Relaxed structures: Mo2S3Se

Sheets with different numbers of (100) layers were taken from layered Mo2S3Se, stacked as in the bulk. Indices refer to the conventional cell of the ordered crystal (Cm). On the hexagonal axes of the simpler crystal in which S and Se aren't told apart, (100) is of the type {0001}. Each sheet stands free in vacuum, and its atoms and in-plane lattice relaxed.

Mo2S3Se (Cm), relaxed in PBE+D3(BJ) (GPAW):
{"group": "Cm", "cell": {"a": 25.115, "b": 3.179, "c": 5.501, "beta": 102.56}, "sites": [["Mo", "2a", 0.1262, 0.5, 0.9621], ["Mo", "2a", 0.1262, 0, 0.4574], ["Mo", "2a", 0.3762, 0, 0.0454], ["Mo", "2a", 0.3763, 0.5, 0.5399], ["S", "2a", 0.0627, 0.5, 0.2302], ["S", "2a", 0.1889, 0, 0.8556], ["S", "2a", 0.1899, 0.5, 0.3562], ["S", "2a", 0.3126, 0.5, 0.1463], ["S", "2a", 0.4388, 0, 0.7724], ["S", "2a", 0.4401, 0.5, 0.2715], ["Se", "2a", 0.056, 0, 0.7233], ["Se", "2a", 0.3061, 0, 0.6397]]}

A sheet of Mo2S3Se (Cm), 1 layer, relaxed in PBE+D3(BJ) (GPAW):
6
Lattice="5.5085 0 0 0 3.1836 0 0 0 16.284" pbc="T T F"
Se 3.677 0 6.497
S 0.925 1.592 6.668
Mo 1.828 0 8.223
Mo 4.61 1.592 8.222
S 3.677 0 9.76
S 0.925 1.592 9.79

A sheet of Mo2S3Se (Cm), 2 layers, relaxed in PBE+D3(BJ) (GPAW):
12
Lattice="5.5047 0 0 0 3.1813 0 0 0 22.4231" pbc="T T F"
Se 3.673 0 6.482
S 0.924 1.591 6.654
Mo 1.827 0 8.209
Mo 4.605 1.591 8.206
S 3.677 0 9.747
S 0.921 1.591 9.772
Se 1.849 0 12.653
S 4.6 1.591 12.815
Mo 3.697 0 14.372
Mo 0.916 1.591 14.373
S 1.85 0 15.911
S 4.598 1.591 15.939
